Relaxed structures: Cs2SiH6

One point defect at a time was put into Cs2SiH6: Si vacancy; Cs interstitial. The perfect cell has 54 atoms. Its lattice was held, and the atoms relaxed.

Cs2SiH6 (P-3m1), relaxed in r2SCAN:
{"group": "P-3m1", "cell": {"a": 5.832, "c": 4.911}, "sites": [["Cs", "2d", "1/3", "2/3", 0.7247], ["H", "6i", 0.1313, 0.2626, 0.1855], ["Si", "1a", 0, 0, 0]]}

A neutral Si vacancy in Cs2SiH6 (P-3m1), 54-atom cell, relaxed in r2SCAN:
{"group": "P-1", "cell": {"a": 9.822, "b": 10.102, "c": 10.102, "alpha": 120.0, "beta": 90.0, "gamma": 90.0}, "sites": [["Cs", "2i", 0.1324, 0.1553, 0.9986], ["Cs", "2i", 0.1405, 0.5085, 0.6758], ["Cs", "2i", 0.1499, 0.8479, 0.3381], ["Cs", "2i", 0.3644, 0.8349, 0], ["Cs", "2i", 0.3653, 0.498, 0.3342], ["Cs", "2i", 0.3674, 0.1663, 0.6681], ["H", "2i", 0.0893, 0.9627, 0.661], ["H", "2i", 0.09, 0.3067, 0.3422], ["H", "2i", 0.0924, 0.1755, 0.4754], ["H", "2i", 0.0928, 0.8303, 0.7898], ["H", "2i", 0.0954, 0.698, 0.5277], ["H", "2i", 0.0958, 0.0457, 0.2129], ["H", "2i", 0.1074, 0.6854, 0.01], ["H", "2i", 0.1298, 0.5431, 0.0749], ["H", "2i", 0.1367, 0.4974, 0.1169], ["H", "2i", 0.4055, 0.3696, 0.0009], ["H", "2i", 0.4064, 0.5005, 0.8696], ["H", "2i", 0.4065, 0.9624, 0.793], ["H", "2i", 0.4069, 0.168, 0.2071], ["H", "2i", 0.4072, 0.8318, 0.5313], ["H", "2i", 0.4074, 0.2991, 0.4689], ["H", "2i", 0.4075, 0.7002, 0.6627], ["H", "2i", 0.4083, 0.0364, 0.3378], ["H", "2i", 0.4094, 0.632, 0.132], ["Si", "1e", 0.5, 0.5, 0], ["Si", "2i", 0.0001, 0.1726, 0.3415], ["Si", "2i", 0.4998, 0.832, 0.6631]]}

A neutral Si vacancy in Cs2SiH6 (P-3m1), 54-atom cell, relaxed in PBEsol:
{"group": "P-1", "cell": {"a": 9.552, "b": 9.932, "c": 9.932, "alpha": 120.0, "beta": 90.0, "gamma": 90.0}, "sites": [["Cs", "2i", 0.1317, 0.1591, 0.9994], ["Cs", "2i", 0.1383, 0.5077, 0.6756], ["Cs", "2i", 0.1487, 0.8466, 0.3384], ["Cs", "2i", 0.3652, 0.4981, 0.3332], ["Cs", "2i", 0.3655, 0.8353, 0], ["Cs", "2i", 0.3684, 0.1661, 0.6679], ["H", "2i", 0.0929, 0.9674, 0.6634], ["H", "2i", 0.0936, 0.3081, 0.3401], ["H", "2i", 0.0949, 0.1739, 0.4767], ["H", "2i", 0.0956, 0.8317, 0.7961], ["H", "2i", 0.0986, 0.6959, 0.5271], ["H", "2i", 0.0988, 0.0399, 0.2068], ["H", "2i", 0.1112, 0.6808, 0.0108], ["H", "2i", 0.1275, 0.5534, 0.0714], ["H", "2i", 0.1339, 0.5032, 0.1153], ["H", "2i", 0.4023, 0.3661, 0.0005], ["H", "2i", 0.4033, 0.9655, 0.7962], ["H", "2i", 0.4036, 0.1682, 0.2037], ["H", "2i", 0.4037, 0.5003, 0.8657], ["H", "2i", 0.4041, 0.3027, 0.4723], ["H", "2i", 0.4043, 0.6965, 0.6626], ["H", "2i", 0.4044, 0.8317, 0.5278], ["H", "2i", 0.4052, 0.0331, 0.3378], ["H", "2i", 0.4059, 0.6352, 0.135], ["Si", "1e", 0.5, 0.5, 0], ["Si", "2i", 0, 0.171, 0.3392], ["Si", "2i", 0.4998, 0.8317, 0.6631]]}

A neutral Cs interstitial in Cs2SiH6 (P-3m1), 54-atom cell, relaxed in r2SCAN:
{"group": "C2/m", "cell": {"a": 10.102, "b": 17.497, "c": 9.822, "beta": 90.0}, "sites": [["Cs", "2d", 0, 0.5, 0.5], ["Cs", "4i", 0.168, 0.5, 0.1461], ["Cs", "4i", 0.2465, 0.5, 0.7196], ["Cs", "8j", 0.1624, 0.1787, 0.1275], ["Cs", "8j", 0.1749, 0.1618, 0.639], ["H", "4i", 0.147, 0, 0.0505], ["H", "4i", 0.1508, 0, 0.561], ["H", "8j", 0.0431, 0.0651, 0.8923], ["H", "8j", 0.0461, 0.0654, 0.3977], ["H", "8j", 0.06, 0.372, 0.3967], ["H", "8j", 0.063, 0.2463, 0.4049], ["H", "8j", 0.0655, 0.2738, 0.9075], ["H", "8j", 0.0673, 0.4052, 0.9077], ["H", "8j", 0.1307, 0.3393, 0.0932], ["H", "8j", 0.1371, 0.3163, 0.5861], ["Si", "2a", 0, 0, 0], ["Si", "2c", 0, 0, 0.5], ["Si", "4g", 0, 0.3397, 0], ["Si", "4h", 0, 0.3114, 0.5]]}

A neutral Cs interstitial in Cs2SiH6 (P-3m1), 54-atom cell, relaxed in PBEsol:
{"group": "C2/m", "cell": {"a": 9.932, "b": 17.203, "c": 9.552, "beta": 90.0}, "sites": [["Cs", "2d", 0, 0.5, 0.5], ["Cs", "4i", 0.167, 0.5, 0.1476], ["Cs", "4i", 0.2464, 0.5, 0.7194], ["Cs", "8j", 0.1629, 0.1783, 0.1265], ["Cs", "8j", 0.1747, 0.1619, 0.6385], ["H", "4i", 0.1514, 0, 0.0486], ["H", "4i", 0.1549, 0, 0.5619], ["H", "8j", 0.0436, 0.0666, 0.8878], ["H", "8j", 0.0471, 0.0674, 0.3944], ["H", "8j", 0.0618, 0.3729, 0.3919], ["H", "8j", 0.0657, 0.2447, 0.4023], ["H", "8j", 0.0673, 0.2718, 0.9043], ["H", "8j", 0.0693, 0.4069, 0.9051], ["H", "8j", 0.134, 0.339, 0.0967], ["H", "8j", 0.1405, 0.3172, 0.5893], ["Si", "2a", 0, 0, 0], ["Si", "2c", 0, 0, 0.5], ["Si", "4g", 0, 0.3395, 0], ["Si", "4h", 0, 0.3115, 0.5]]}
